Relaxed structures: HfS2

The crystal structure of HfS2 was changed from Fd-3m to trigonal prismatic (2H), octahedral (1T) or pyrite. The composition was held, and the atoms and the lattice relaxed within each structure's symmetry.

HfS2 (Fd-3m), relaxed in HSE06+D3 (VASP):
{"group": "Fd-3m", "origin": 2, "cell": {"a": 10.261}, "sites": [["Hf", "16c", 0, 0, 0], ["S", "32e", 0.0031, 0.0031, 0.2469]]}

HfS2 (Fd-3m), relaxed in rev-vdW-DF2 (VASP):
{"group": "Fd-3m", "origin": 2, "cell": {"a": 10.237}, "sites": [["Hf", "16c", 0, 0, 0], ["S", "32e", 0.0015, 0.0015, 0.2485]]}

HfS2 (Fd-3m), relaxed in r2SCAN+D3(BJ) (VASP):
{"group": "Fd-3m", "origin": 2, "cell": {"a": 10.251}, "sites": [["Hf", "16c", 0, 0, 0], ["S", "32e", 0.0027, 0.0027, 0.2473]]}

HfS2 (P63/mmc), relaxed in HSE06+D3 (VASP):
{"group": "P6_3/mmc", "cell": {"a": 3.511, "c": 12.692}, "sites": [["Hf", "2c", "1/3", "2/3", 0.25], ["S", "4f", "1/3", "2/3", 0.6282]]}

HfS2 (P-3m1), relaxed in HSE06+D3 (VASP):
{"group": "P-3m1", "cell": {"a": 3.616, "c": 6.022}, "sites": [["Hf", "1a", 0, 0, 0], ["S", "2d", "1/3", "2/3", 0.238]]}

HfS2 (Pa-3), unstable to distortion according to a learned potential, relaxed in HSE06+D3 (VASP):
{"group": "Pa-3", "cell": {"a": 6.237}, "sites": [["Hf", "4a", 0, 0, 0], ["S", "8c", 0.1532, 0.6532, 0.8468]]}

HfS2 (Pa-3), unstable to distortion according to a learned potential, relaxed in rev-vdW-DF2 (VASP):
{"group": "Pa-3", "cell": {"a": 6.255}, "sites": [["Hf", "4a", 0, 0, 0], ["S", "8c", 0.1506, 0.6506, 0.8494]]}

HfS2 (Pa-3), unstable to distortion according to a learned potential, relaxed in r2SCAN+D3(BJ) (VASP):
{"group": "Pa-3", "cell": {"a": 6.24}, "sites": [["Hf", "4a", 0, 0, 0], ["S", "8c", 0.152, 0.652, 0.848]]}
